Relaxed structures: La6In2NO

In La6In2NO, one In atom in 8 was replaced by Zn, Ge or Sn. All runs used one cell of 40 atoms, in which the atoms and the lattice relaxed.

Zn substituting for In in La6In2NO (Fm-3m), 1 in 8, relaxed in r2SCAN:
{"group": "P-43m", "cell": {"a": 10.209}, "sites": [["In", "1b", 0.5, 0.5, 0.5], ["In", "3c", 0, 0.5, 0.5], ["In", "3d", 0, 0, 0.5], ["La", "12i", 0.0022, 0.2486, 0.7514], ["La", "12i", 0.2496, 0.2496, 0.5022], ["N", "4e", 0.2496, 0.2496, 0.7504], ["O", "4e", 0.2496, 0.2496, 0.2496], ["Zn", "1a", 0, 0, 0]]}

Zn substituting for In in La6In2NO (Fm-3m), 1 in 8, relaxed in PBEsol:
{"group": "P-43m", "cell": {"a": 10.055}, "sites": [["In", "1b", 0.5, 0.5, 0.5], ["In", "3c", 0, 0.5, 0.5], ["In", "3d", 0, 0, 0.5], ["La", "12i", 0.0019, 0.2487, 0.7513], ["La", "12i", 0.2495, 0.2495, 0.5019], ["N", "4e", 0.2496, 0.2496, 0.7504], ["O", "4e", 0.2497, 0.2497, 0.2497], ["Zn", "1a", 0, 0, 0]]}

Ge substituting for In in La6In2NO (Fm-3m), 1 in 8, relaxed in r2SCAN:
{"group": "P-43m", "cell": {"a": 10.192}, "sites": [["Ge", "1a", 0, 0, 0], ["In", "1b", 0.5, 0.5, 0.5], ["In", "3c", 0, 0.5, 0.5], ["In", "3d", 0, 0, 0.5], ["La", "12i", 0.0019, 0.2467, 0.7533], ["La", "12i", 0.2494, 0.2494, 0.5025], ["N", "4e", 0.2493, 0.2493, 0.7507], ["O", "4e", 0.2503, 0.2503, 0.2503]]}

Ge substituting for In in La6In2NO (Fm-3m), 1 in 8, relaxed in PBEsol:
{"group": "P-43m", "cell": {"a": 10.045}, "sites": [["Ge", "1a", 0, 0, 0], ["In", "1b", 0.5, 0.5, 0.5], ["In", "3c", 0, 0.5, 0.5], ["In", "3d", 0, 0, 0.5], ["La", "12i", 0.0015, 0.2466, 0.7534], ["La", "12i", 0.2493, 0.2493, 0.5022], ["N", "4e", 0.2493, 0.2493, 0.7507], ["O", "4e", 0.2503, 0.2503, 0.2503]]}

Sn substituting for In in La6In2NO (Fm-3m), 1 in 8, relaxed in r2SCAN:
{"group": "P-43m", "cell": {"a": 10.215}, "sites": [["In", "1b", 0.5, 0.5, 0.5], ["In", "3c", 0, 0.5, 0.5], ["In", "3d", 0, 0, 0.5], ["La", "12i", 0.0021, 0.2493, 0.7507], ["La", "12i", 0.2499, 0.2499, 0.5024], ["N", "4e", 0.2499, 0.2499, 0.7501], ["O", "4e", 0.2503, 0.2503, 0.2503], ["Sn", "1a", 0, 0, 0]]}

Sn substituting for In in La6In2NO (Fm-3m), 1 in 8, relaxed in PBEsol:
{"group": "P-43m", "cell": {"a": 10.066}, "sites": [["In", "1b", 0.5, 0.5, 0.5], ["In", "3c", 0, 0.5, 0.5], ["In", "3d", 0, 0, 0.5], ["La", "12i", 0.0017, 0.2493, 0.7507], ["La", "12i", 0.2499, 0.2499, 0.5021], ["N", "4e", 0.2499, 0.2499, 0.7501], ["O", "4e", 0.2503, 0.2503, 0.2503], ["Sn", "1a", 0, 0, 0]]}
